Relaxed structures from a DFT study of interstitial P in GaAs (F-43m)

They can include metastable forms, forms that only their symmetry keeps from distorting, and reference structures, such as a clean host or a free molecule. Many lattices were held, and may come from another functional.

A supercell with the defect (32 As, 32 Ga and 1 P atoms, charge +1), relaxed in r2SCAN:
65
Lattice="0 11.3437 0 -11.3437 0 0 0 0 11.3437" pbc="T T T"
Ga -5.686 5.702 0.026
Ga -2.809 8.497 0.022
Ga -5.663 11.309 0.034
Ga -8.359 2.842 0.103
Ga -3.027 2.869 0.129
As -9.929 1.448 1.391
As -1.432 4.227 1.403
As -9.951 7.066 1.389
As -4.243 7.099 1.427
As -7.122 9.914 1.429
As -1.384 9.939 1.404
As -4.318 1.381 1.518
As -7.027 4.285 1.503
Ga -8.549 0.001 2.818
Ga -0.001 2.832 2.831
Ga -8.517 5.695 2.831
Ga -2.821 5.676 2.824
Ga -5.676 8.511 2.832
Ga -0.01 8.504 2.839
Ga -2.809 11.321 2.846
Ga -5.683 2.824 2.898
As -7.108 1.391 4.237
As -9.928 4.262 4.236
As -4.258 4.27 4.228
As -7.099 7.101 4.243
As -4.243 9.916 4.244
As -1.421 1.435 4.263
As -1.412 7.077 4.266
As -9.951 9.954 4.277
Ga -2.917 2.815 5.622
Ga -8.409 2.921 5.592
Ga -5.648 5.701 5.642
Ga -8.517 8.512 5.648
Ga -5.686 11.317 5.641
Ga -0.03 0.044 5.716
Ga -11.308 5.672 5.671
Ga -2.821 8.519 5.667
As -9.652 1.381 7.006
As -1.581 4.336 7.007
As -4.305 1.402 7.065
As -7.025 4.277 7.066
As -9.928 7.107 7.081
As -4.258 7.115 7.073
As -7.027 9.84 7.058
As -1.432 9.94 7.116
Ga -8.409 5.751 8.422
Ga -5.672 2.825 8.518
Ga -2.917 5.721 8.528
Ga -5.683 8.445 8.519
Ga -0.001 8.512 8.511
Ga -8.359 11.24 8.501
Ga -3.027 11.215 8.475
Ga -0.892 2.749 8.594
P -10.131 2.225 9.117
As -4.305 4.278 9.941
As -1.421 7.08 9.908
As -9.929 9.952 9.895
As -7.035 1.392 9.951
As -9.652 4.336 9.962
As -7.107 7.106 9.952
As -4.318 9.825 9.962
As -1.864 1.231 10.113
Ga -0.006 0.06 11.283
Ga -0.03 5.627 11.299
Ga -8.549 8.525 11.342

A supercell with the defect (108 As, 108 Ga and 1 P atoms, charge +1), relaxed in r2SCAN:
217
Lattice="0 17.0155 0 -17.0155 0 0 0 0 17.0155" pbc="T T T"
Ga -8.507 2.836 0.019
Ga -11.309 5.686 0.012
Ga -5.715 5.698 0.02
Ga -8.512 8.528 0.011
Ga -2.835 8.503 0.003
Ga -11.361 11.343 0.007
Ga -5.661 11.336 0.009
Ga 0 11.346 0
Ga -8.509 14.153 0.016
Ga -2.834 14.174 0.012
Ga -11.295 16.995 0.021
Ga -5.714 16.995 0.02
Ga -14.012 2.843 0.105
Ga -3.043 2.863 0.13
As -15.588 1.45 1.392
As -9.906 1.41 1.445
As -1.44 4.222 1.401
As -7.104 4.259 1.441
As -15.603 7.042 1.376
As -9.915 7.109 1.433
As -4.258 7.092 1.419
As -12.776 9.92 1.422
As -7.085 9.93 1.427
As -1.413 9.919 1.414
As -15.603 12.771 1.413
As -9.941 12.751 1.429
As -4.246 12.753 1.429
As -12.762 15.601 1.415
As -7.106 15.572 1.444
As -1.405 15.62 1.396
As -4.362 1.388 1.517
As -12.665 4.285 1.504
Ga -14.189 0.005 2.821
Ga 0.001 2.831 2.834
Ga -14.177 5.673 2.845
Ga -2.836 5.672 2.828
Ga -17.012 8.485 2.815
Ga -11.349 8.514 2.841
Ga -5.669 8.512 2.843
Ga -14.189 11.348 2.833
Ga -8.51 11.343 2.841
Ga -2.829 11.336 2.842
Ga -11.356 14.176 2.84
Ga -5.665 14.168 2.848
Ga -0.011 14.188 2.828
Ga -2.834 17.003 2.842
Ga -11.293 2.826 2.892
Ga -5.733 2.842 2.903
Ga -8.51 5.684 2.852
Ga -8.509 16.999 2.862
As -1.417 7.084 4.247
As -15.606 9.919 4.24
As -15.603 15.602 4.245
As -12.771 1.415 4.253
As -7.115 1.403 4.299
As -1.418 1.416 4.251
As -15.603 4.254 4.25
As -9.906 4.264 4.287
As -4.251 4.254 4.256
As -12.77 7.1 4.257
As -7.083 7.095 4.261
As -9.929 9.927 4.256
As -4.25 9.925 4.258
As -12.773 12.76 4.256
As -7.091 12.756 4.259
As -1.414 12.762 4.254
As -9.941 15.587 4.264
As -4.246 15.587 4.263
Ga 0 0 5.67
Ga -14.183 2.838 5.67
Ga -8.51 2.837 5.695
Ga -2.833 2.835 5.671
Ga -11.35 5.68 5.672
Ga -5.66 5.679 5.671
Ga 0.001 5.673 5.669
Ga -14.184 8.52 5.668
Ga -8.506 8.513 5.671
Ga -2.829 8.509 5.669
Ga -11.346 11.347 5.669
Ga -5.67 11.342 5.673
Ga 0.001 11.344 5.672
Ga -14.189 14.183 5.668
Ga -8.51 14.175 5.673
Ga -2.829 14.174 5.68
Ga -11.361 17.009 5.672
Ga -5.661 17.007 5.68
As -15.6 1.419 7.092
As -9.929 1.408 7.077
As -4.246 1.416 7.092
As -12.764 4.257 7.085
As -7.087 4.262 7.078
As -1.416 4.255 7.09
As -15.601 7.098 7.083
As -9.929 7.097 7.083
As -4.244 7.095 7.091
As -12.766 9.932 7.084
As -7.088 9.927 7.089
As -1.414 9.924 7.092
As -15.606 12.775 7.096
As -9.929 12.759 7.088
As -4.25 12.757 7.091
As -12.776 15.593 7.096
As -7.085 15.588 7.086
As -1.413 15.602 7.097
Ga -14.184 0.006 8.511
Ga -11.318 2.844 8.478
Ga -5.694 2.829 8.481
Ga 0 2.838 8.504
Ga -14.172 5.693 8.492
Ga -8.5 5.684 8.489
Ga -2.833 5.671 8.505
Ga -11.342 8.52 8.496
Ga -5.665 8.514 8.502
Ga -0.002 8.504 8.512
Ga -14.184 11.348 8.496
Ga -8.506 11.345 8.503
Ga -2.829 11.347 8.506
Ga -17.013 14.201 8.53
Ga -11.35 14.175 8.501
Ga -5.669 14.173 8.503
Ga -8.512 17.005 8.488
Ga -2.835 17.012 8.513
As -12.708 1.408 9.886
As -7.107 1.413 9.903
As -1.432 1.443 9.938
As -15.582 4.259 9.912
As -9.906 4.26 9.901
As -4.307 4.27 9.887
As -12.753 7.099 9.917
As -7.096 7.104 9.912
As -1.413 7.074 9.942
As -15.601 9.933 9.918
As -9.929 9.933 9.918
As -4.244 9.925 9.921
As -12.77 12.759 9.916
As -7.083 12.755 9.92
As -1.417 12.769 9.931
As -9.915 15.583 9.907
As -4.258 15.596 9.924
As -15.603 15.639 9.974
Ga -14.038 2.92 11.248
Ga -8.508 2.836 11.329
Ga -2.95 2.819 11.283
Ga -16.972 5.67 11.346
Ga -11.29 5.705 11.311
Ga -5.701 5.681 11.334
Ga -14.172 8.524 11.323
Ga -8.5 8.527 11.332
Ga -2.833 8.511 11.344
Ga -11.35 11.344 11.335
Ga -5.66 11.345 11.336
Ga 0.001 11.347 11.342
Ga -14.177 14.17 11.343
Ga -8.51 14.163 11.332
Ga -2.836 14.187 11.343
Ga -11.309 17.004 11.33
Ga -5.715 16.996 11.317
Ga -0.033 0.052 11.395
As -15.298 1.384 12.667
As -4.327 1.406 12.745
As -12.668 4.277 12.739
As -1.607 4.345 12.67
As -4.307 7.129 12.746
As -12.665 15.512 12.731
As -9.907 1.409 12.754
As -7.107 4.26 12.755
As -15.582 7.104 12.757
As -9.906 7.115 12.756
As -12.764 9.931 12.759
As -7.087 9.937 12.753
As -1.416 9.926 12.761
As -9.906 12.729 12.752
As -15.603 12.765 12.762
As -4.251 12.759 12.761
As -7.104 15.574 12.757
As -1.44 15.614 12.794
Ga -14.038 5.768 14.095
Ga -11.295 2.828 14.187
Ga -5.719 2.833 14.183
Ga -8.508 5.687 14.179
Ga -2.95 5.733 14.197
Ga -11.318 8.538 14.172
Ga -5.694 8.535 14.187
Ga 0 8.512 14.178
Ga -14.183 11.346 14.178
Ga -8.51 11.321 14.179
Ga -2.833 11.345 14.181
Ga -11.293 14.124 14.19
Ga -5.733 14.112 14.174
Ga 0.001 14.182 14.185
Ga -14.013 16.91 14.173
Ga -3.043 16.886 14.152
Ga -8.507 16.996 14.18
Ga -0.901 2.757 14.258
P -15.796 2.251 14.765
As -12.687 1.401 15.614
As -7.109 1.406 15.609
As -15.298 4.349 15.632
As -9.907 4.262 15.607
As -4.327 4.27 15.61
As -12.708 7.13 15.608
As -7.107 7.112 15.602
As -1.432 7.078 15.573
As -15.6 9.924 15.596
As -9.929 9.939 15.608
As -4.246 9.924 15.599
As -7.115 12.717 15.613
As -12.771 12.763 15.6
As -1.418 12.765 15.6
As -4.362 15.499 15.628
As -15.588 15.623 15.566
As -9.906 15.571 15.605
As -1.861 1.232 15.784
Ga 0.001 0.058 16.958
Ga -0.033 5.621 16.964
Ga -14.184 8.505 17.01
Ga -14.189 14.194 17.011

A supercell with the defect (32 As, 32 Ga and 1 P atoms, charge +1), relaxed in HSE06 with r2SCAN's correction to the forces for the k-mesh:
65
Lattice="0 11.3332 0 -11.3332 0 0 0 0 11.3332" pbc="T T T"
Ga -5.677 5.698 0.026
Ga -2.804 8.492 0.021
Ga -5.659 11.303 0.031
Ga -8.351 2.842 0.104
Ga -3.02 2.867 0.128
As -9.917 1.449 1.389
As -1.428 4.225 1.402
As -9.939 7.061 1.387
As -4.236 7.096 1.424
As -7.112 9.908 1.426
As -1.379 9.935 1.399
As -4.312 1.383 1.514
As -7.018 4.284 1.501
Ga -8.539 0.002 2.816
Ga -11.332 2.83 2.829
Ga -8.507 5.691 2.829
Ga -2.817 5.673 2.821
Ga -5.669 8.506 2.828
Ga -0.008 8.499 2.835
Ga -2.804 11.313 2.842
Ga -5.677 2.821 2.896
As -7.1 1.391 4.235
As -9.916 4.259 4.233
As -4.253 4.268 4.223
As -7.09 7.096 4.238
As -4.236 9.91 4.238
As -1.416 1.434 4.259
As -1.409 7.074 4.26
As -9.939 9.947 4.273
Ga -2.913 2.814 5.616
Ga -8.401 2.919 5.591
Ga -5.641 5.697 5.637
Ga -8.507 8.505 5.643
Ga -5.678 11.308 5.636
Ga -0.027 0.044 5.714
Ga -11.295 5.672 5.662
Ga -2.817 8.513 5.661
As -9.642 1.383 7.008
As -1.579 4.34 6.994
As -7.018 9.833 7.05
As -4.298 1.403 7.059
As -7.016 4.274 7.06
As -9.916 7.101 7.075
As -4.252 7.111 7.066
As -1.428 9.931 7.109
Ga -8.401 5.743 8.415
Ga -5.665 2.824 8.51
Ga -2.913 5.718 8.52
Ga -5.677 8.438 8.513
Ga 0.001 8.504 8.503
Ga -8.351 11.229 8.492
Ga -3.02 11.206 8.467
Ga -0.89 2.752 8.581
P -10.124 2.215 9.119
As -7.032 1.396 9.938
As -4.298 4.275 9.931
As -7.1 7.099 9.943
As -1.416 7.075 9.9
As -9.917 9.945 9.884
As -9.642 4.326 9.951
As -4.312 9.82 9.951
As -1.856 1.233 10.101
Ga -0.002 0.065 11.269
Ga -0.027 5.62 11.289
Ga -8.539 8.518 11.331

A supercell with the defect (32 As, 32 Ga and 1 P atoms, charge +1), relaxed in PBEsol with r2SCAN's correction to the forces for the k-mesh:
65
Lattice="0 11.3667 0 -11.3667 0 0 0 0 11.3667" pbc="T T T"
Ga -5.694 5.718 0.022
Ga -8.573 8.548 0.001
Ga -2.809 8.522 0.024
Ga -5.678 11.34 0.028
Ga -8.373 2.861 0.111
Ga -3.036 2.881 0.131
As -9.949 1.459 1.389
As -1.436 4.239 1.408
As -9.978 7.081 1.387
As -4.249 7.12 1.427
As -7.136 9.939 1.428
As -1.374 9.969 1.398
As -4.329 1.382 1.522
As -7.029 4.303 1.514
Ga -8.573 0 2.819
Ga -0.003 2.839 2.837
Ga -8.534 5.714 2.832
Ga -2.828 5.691 2.828
Ga -5.688 8.533 2.834
Ga -0.012 8.523 2.844
Ga -2.809 11.344 2.846
Ga -5.693 2.826 2.917
As -7.133 1.391 4.248
As -9.947 4.277 4.238
As -4.261 4.282 4.242
As -7.113 7.121 4.247
As -4.25 9.941 4.247
As -1.426 1.439 4.268
As -1.417 7.094 4.273
As -9.978 9.981 4.286
Ga -2.91 2.826 5.644
Ga -8.43 2.935 5.607
Ga -5.66 5.717 5.65
Ga -5.694 11.345 5.649
Ga -0.036 0.051 5.734
Ga -11.328 5.689 5.678
Ga -8.534 8.536 5.653
Ga -2.828 8.539 5.677
As -9.683 1.392 7.024
As -1.554 4.339 7.028
As -4.311 1.411 7.078
As -7.034 4.288 7.08
As -9.947 7.13 7.091
As -4.26 7.125 7.085
As -7.029 9.854 7.065
As -1.436 9.959 7.128
Ga -8.43 5.76 8.432
Ga -5.684 2.83 8.537
Ga -2.91 5.723 8.541
Ga -5.693 8.45 8.541
Ga -0.003 8.53 8.528
Ga -3.036 11.236 8.486
Ga -8.373 11.256 8.507
Ga -0.837 2.74 8.627
P -10.083 2.182 9.185
As -1.427 7.099 9.928
As -9.949 9.978 9.908
As -7.063 1.401 9.966
As -9.682 4.343 9.975
As -4.311 4.289 9.957
As -7.133 7.119 9.977
As -4.329 9.845 9.985
As -1.873 1.231 10.136
Ga -0.003 0.075 11.292
Ga -0.036 5.634 11.316
